Crystal record: CsCa2BiO5 (Immm)

CsCa2BiO5 was built from KSr2BiO5 (Immm) by replacing Sr by Ca, then replacing K by Cs.

How was it computed?
The geometry is from HSE06 (our DFT code, 420 eV cutoff) under symmetry constraints. Values from r2SCAN (our DFT code) and the machine-learned potential MACE-MPA-0 follow a separate relaxation.

Computing times, on virtual CPUs of a shared AMD EPYC server
Method | k-points | One run
HSE06 (our DFT code) | 7×7×7 | 55 s on 6 CPUs
r2SCAN (our DFT code) | 7×7×7 | 72 s on 1 CPU
mBJ (VASP) | 7×7×7 | not given
TASK (VASP) | 7×7×7 | not given
DD-PBE0 (VASP) | 4×4×4 | not given
HSE06+BSE (VASP) | 7×7×7 | not given
MACE-MPA-0 | n/a | under 1 s on 1 CPU
One run is the wall time to compute the 9-atom cell from scratch, at fixed geometry with those k-points, plus any analysis of its bands, orbitals and charges, which differs between methods. One run of DD-PBE0 (VASP) leaves out the run for its permittivity. The time of a method with +BSE in its name includes its semilocal bands and screening, but not the run whose gap it borrows.

Spin-orbit coupling is left out of the properties listed below, though the crystal holds Bi.

Where are the atoms?
The crystal is orthorhombic (Immm). Its primitive cell in extended XYZ format, in Å:
9
Lattice="-4.233 0 0 0 6.2365 0 2.1165 -3.1183 -5.4669" pbc="T T T"
O 0 3.118 0
O -2.117 4.472 -1.571
O 0 -1.353 -3.896
O -2.117 1.765 -1.571
O 0 1.353 -3.896
Cs 0 0 0
Ca 0 3.118 -2.449
Ca -2.117 0 -3.018
Bi -2.117 3.118 0

What does the calculation predict?
Property | Method and value
Band gap (eV) | HSE06 gives 2.90, r2SCAN gives 1.76
Formation energy (eV/atom) | HSE06 gives −1.902, r2SCAN gives −2.113, MACE-MPA-0 gives −2.055
Volume per atom (Å³) | HSE06 gives 16.04, r2SCAN gives 16.12, MACE-MPA-0 gives 16.85
Bulk modulus (GPa) | MACE-MPA-0 gives 82

In HSE06 the gap is indirect. In our DFT code, PBEsol gives a band gap of 1.27 eV (while in Quantum ESPRESSO it gives 1.16 eV). The hybrid DD-PBE0 in the program VASP disagrees on the band gap, giving 3.63 eV. Excitons were added by the Bethe-Salpeter equation (HSE06+BSE, in VASP), on r2SCAN bands moved rigidly to the gap of HSE06. In tests, such excitons' binding energies lay 10 to 90% above those of published calculations. The ions are held still. In a polar crystal their screening weakens the real binding, at times severalfold if it is well under 1 eV. HSE06's gap is often 1 to 3 eV too narrow in a wide-gap crystal, and about 1 eV in a thin film, which puts the excitons too low by as much, and an index up to 15% too high. In HSE06+BSE, the lowest direct exciton's binding energy is 0.89 eV and the lowest bright exciton's energy is 2.56 eV. The binding energy counts from the smallest direct gap, and that exciton is dark or weak.

What is known of its stability?
At 0 K, PBEsol in our DFT code finds no imaginary vibration at the zone centre, though MACE-MPA-0 finds it unstable, with imaginary vibration in a supercell of 72 atoms (down to 42i cm⁻¹).